Tetragonal MgRuCo2C from first principles

The starting structure is a calculated one from the Alexandria database (agm001615730).

Method
VASP relaxed the cell in PBEsol, with PBE PAW potentials (C, Mg, Co, Ru_pv), a 520 eV cutoff, Gaussian smearing of 0.1 eV. A copy was also relaxed with the machine-learned potential SevenNet-0.

Computing times, on virtual CPUs of a shared AMD EPYC server
Method | k-points | One run
PBEsol (VASP) | 11×11×10 | not given
r2SCAN (our DFT code) | 11×11×10 | 56 s on 1 CPU
SevenNet-0 | n/a | under 1 s on 1 CPU
PBEsol+DMFT (w2dynamics) | 14×14×14 | not given
One run is the wall time to compute the 5-atom cell from scratch, at fixed geometry with those k-points, plus any analysis of its bands, orbitals and charges, which differs between methods. DMFT's k-points and times are for primitive cells, which can have fewer atoms, and one run covers its bands and all the iterations of its loop.

The formation energy's elemental references include diamond-cubic C. The anisotropy is the energy with the spins across an axis, as a mean over such directions, less that with them along it. Here that axis is the crystal's main axis of symmetry. It is the spin-orbit part alone, with no dipolar or shape energy, for a perfectly ordered crystal at 0 K, from the magnetic force theorem on a finer k-mesh than the one listed (in the first method, 17×17×16). In tests on 17 metals, PBEsol gave the measured sign for 16, but came within a factor of two for only 10. The spins were started parallel, and another order may lie lower.

Structure
{"space_group": "P4/mmm (No. 123)", "abc_angstrom": [3.775, 3.775, 3.973], "angles": [90, 90, 90], "sites": [["C", "1d", 0.5, 0.5, 0.5], ["Mg", "1a", 0, 0, 0], ["Co", "2e", 0, 0.5, 0.5], ["Ru", "1c", 0.5, 0.5, 0]]}

Properties
Formation energy (eV/atom): PBEsol gives −0.044, SevenNet-0 gives −0.080
Spin moment per atom (μB): PBEsol gives 0.36
Volume per atom (Å³): PBEsol gives 11.32, SevenNet-0 gives 11.59
Magnetocrystalline anisotropy (positive for an easy axis), in meV/atom: PBEsol gives −0.085

It has no band gap in PBEsol, and the states at the Fermi level are mainly Co d and Ru d. LDA in our DFT code disagrees on the spin moment per atom, giving 0.00 μB. OptPBE-vdW in the program VASP disagrees on the spin moment per atom, giving 0.14 μB. The hybrid HSE06 in our DFT code has no result, as its electronic state failed the program's own checks. Dynamical mean-field theory (PBEsol+DMFT in w2dynamics; U = 7.3 eV and J = 0.88 eV on Co d; U = 4.7 eV and J = 0.62 eV on Ru d) describes the paramagnet at 600 K. Such results depend on U and J. The paramagnet is a Fermi liquid. It has a mass enhancement of 2.0 and no large unscreened d moment.

Stability
At 0 K, PBEsol finds no imaginary vibration at the zone centre, though SevenNet-0 finds a vibration that is very soft or unstable.